Crystal record: B7NSb6 (R3)

B7NSb6 was built from Al7NAs6 (R3; itself made from AlAs by substitution) by replacing Al by B, then replacing As by Sb.

The geometry is from r2SCAN (our DFT code, 500 eV cutoff) under symmetry constraints. Single-point runs followed with the hybrid HSE06 (our DFT code). Values from PBEsol (our DFT code) follow a separate relaxation.

Computing times, on virtual CPUs of a shared Intel Xeon server
Method | k-points | One run
r2SCAN (our DFT code) | 5×5×5 | 2.7 min on 1 CPU
PBEsol (our DFT code) | 5×5×5 | 2.7 min on 1 CPU
r2SCAN+D4 (our DFT code) | 5×5×5 | 3.6 min on 1 CPU
TASK (VASP) | 5×5×5 | not given
SCAN0 (VASP) | 3×3×3 | not given
HSE06 (our DFT code) | 3×3×3 | 3.9 min on 1 CPU
One run is the wall time to compute the 14-atom cell from scratch, at fixed geometry with those k-points, plus any analysis of its bands, orbitals and charges, which differs between methods.

Spin-orbit coupling is left out of the properties listed below, though the crystal holds Sb.

The crystal is trigonal (R3). Its primitive cell in POSCAR format:
B7NSb6
1.0
4.6948 2.7106 2.9086
-4.6948 2.7106 2.9086
0 -5.4211 2.9086
N B Sb
1 7 6
Direct
0.7549 0.7549 0.7549
0.941 0.941 0.941
0.7248 0.8402 0.5096
0.5096 0.7248 0.8402
0.1438 0.5638 0.2719
0.8402 0.5096 0.7248
0.5638 0.2719 0.1438
0.2719 0.1438 0.5638
0.0152 0.8821 0.3149
0.4843 0.6136 0.1898
0.1898 0.4843 0.6136
0.8821 0.3149 0.0152
0.6136 0.1898 0.4843
0.3149 0.0152 0.8821

Property | r2SCAN | HSE06 | PBEsol
Band gap (eV) | 1.36 | 1.75 | 1.14
Formation energy (eV/atom) | 0.386 | n/a | 0.388
Volume per atom (Å³) | 15.86 | n/a | 15.58
Mean static permittivity | 12.9 | n/a | 13.8

In r2SCAN the gap is indirect; the valence edge is mainly B p and Sb p. SCAN0 typically makes a semiconductor's gap 0.7 eV too wide. The hybrid SCAN0 in the program VASP disagrees on the band gap, giving 2.56 eV. The cohesive energies that follow leave out zero-point motion and spin-orbit coupling. Auxiliary-field quantum Monte Carlo (AFQMC, in our DFT code with VASP) gives a cohesive energy of 4.22 ± 0.09 eV/atom at the r2SCAN geometry, while PBEsol gives 4.66, r2SCAN gives 4.12, Hartree-Fock gives 2.16 and the RPA on Hartree-Fock's orbitals gives 3.79.

At 0 K, r2SCAN finds no imaginary vibration at the zone centre. In r2SCAN it is unstable against its elements.